Relaxed structures: Pd2PTe3

In Pd2PTe3, a fraction x of the Pd atoms was replaced by Pt. Every composition used one cell of 12 atoms with 4 of these sites, and the atoms and the lattice relaxed.

Pd2PTe3 (P-3m1), relaxed in r2SCAN:
{"group": "P-3m1", "cell": {"a": 7.955, "c": 5.104}, "sites": [["P", "2d", "1/3", "2/3", 0.1835], ["Pd", "1a", 0, 0, 0], ["Pd", "3e", 0, 0.5, 0], ["Te", "6i", 0.1689, 0.3378, 0.7263]]}

Pd2PTe3 (P-3m1), relaxed in r2SCAN+D3(BJ)-ATM:
{"group": "P-3m1", "cell": {"a": 7.921, "c": 5.01}, "sites": [["P", "2d", "1/3", "2/3", 0.194], ["Pd", "1a", 0, 0, 0], ["Pd", "3e", 0, 0.5, 0], ["Te", "6i", 0.1695, 0.339, 0.7216]]}

Pd3PtP2Te6 (P-3m1), relaxed in PBEsol:
{"group": "P-3m1", "cell": {"a": 7.9, "c": 4.934}, "sites": [["P", "2d", "1/3", "2/3", 0.1948], ["Pd", "3e", 0, 0.5, 0], ["Pt", "1a", 0, 0, 0], ["Te", "6i", 0.1692, 0.3385, 0.7212]]}

Pd3PtP2Te6 (P-3m1), relaxed in r2SCAN+D3(BJ)-ATM:
{"group": "P-3m1", "cell": {"a": 7.922, "c": 5.048}, "sites": [["P", "2d", "1/3", "2/3", 0.1881], ["Pd", "3e", 0, 0.5, 0], ["Pt", "1a", 0, 0, 0], ["Te", "6i", 0.1685, 0.337, 0.7245]]}

PdPtPTe3 (C2/m), relaxed in PBEsol:
{"group": "C2/m", "cell": {"a": 13.632, "b": 7.922, "c": 4.958, "beta": 90.36}, "sites": [["P", "4i", 0.1646, 0.5, 0.8039], ["Pd", "4e", 0.25, 0.25, 0], ["Pt", "2a", 0, 0, 0], ["Pt", "2b", 0, 0.5, 0], ["Te", "4i", 0.1692, 0, 0.7264], ["Te", "8j", 0.0847, 0.2538, 0.2797]]}

PdPtPTe3 (C2/m), relaxed in r2SCAN+D3(BJ)-ATM:
{"group": "C2/m", "cell": {"a": 13.654, "b": 7.941, "c": 5.08, "beta": 90.25}, "sites": [["P", "4i", 0.1649, 0.5, 0.8099], ["Pd", "4e", 0.25, 0.25, 0], ["Pt", "2a", 0, 0, 0], ["Pt", "2b", 0, 0.5, 0], ["Te", "4i", 0.1691, 0, 0.7299], ["Te", "8j", 0.0837, 0.2532, 0.2755]]}

PdPt3P2Te6 (C2/m), relaxed in PBEsol:
{"group": "C2/m", "cell": {"a": 13.703, "b": 7.87, "c": 4.979, "beta": 90.4}, "sites": [["P", "4i", 0.1692, 0.5, 0.1974], ["Pd", "2b", 0, 0.5, 0], ["Pt", "2a", 0, 0, 0], ["Pt", "4e", 0.25, 0.25, 0], ["Te", "4i", 0.1697, 0, 0.2804], ["Te", "8j", 0.0842, 0.2539, 0.7253]]}

PdPt3P2Te6 (C2/m), relaxed in r2SCAN+D3(BJ)-ATM:
{"group": "C2/m", "cell": {"a": 13.728, "b": 7.877, "c": 5.106, "beta": 90.41}, "sites": [["P", "4i", 0.1692, 0.5, 0.1925], ["Pd", "2b", 0, 0.5, 0], ["Pt", "2a", 0, 0, 0], ["Pt", "4e", 0.25, 0.25, 0], ["Te", "4i", 0.1693, 0, 0.2756], ["Te", "8j", 0.0844, 0.2531, 0.7296]]}

Pt2PTe3 (P-3m1), relaxed in PBEsol:
{"group": "P-3m1", "cell": {"a": 7.883, "c": 5.008}, "sites": [["P", "2d", "1/3", "2/3", 0.1973], ["Pt", "1a", 0, 0, 0], ["Pt", "3e", 0, 0.5, 0], ["Te", "6i", 0.1693, 0.3385, 0.7246]]}

Pt2PTe3 (P-3m1), relaxed in r2SCAN+D3(BJ)-ATM:
{"group": "P-3m1", "cell": {"a": 7.888, "c": 5.134}, "sites": [["P", "2d", "1/3", "2/3", 0.1933], ["Pt", "1a", 0, 0, 0], ["Pt", "3e", 0, 0.5, 0], ["Te", "6i", 0.169, 0.338, 0.7292]]}
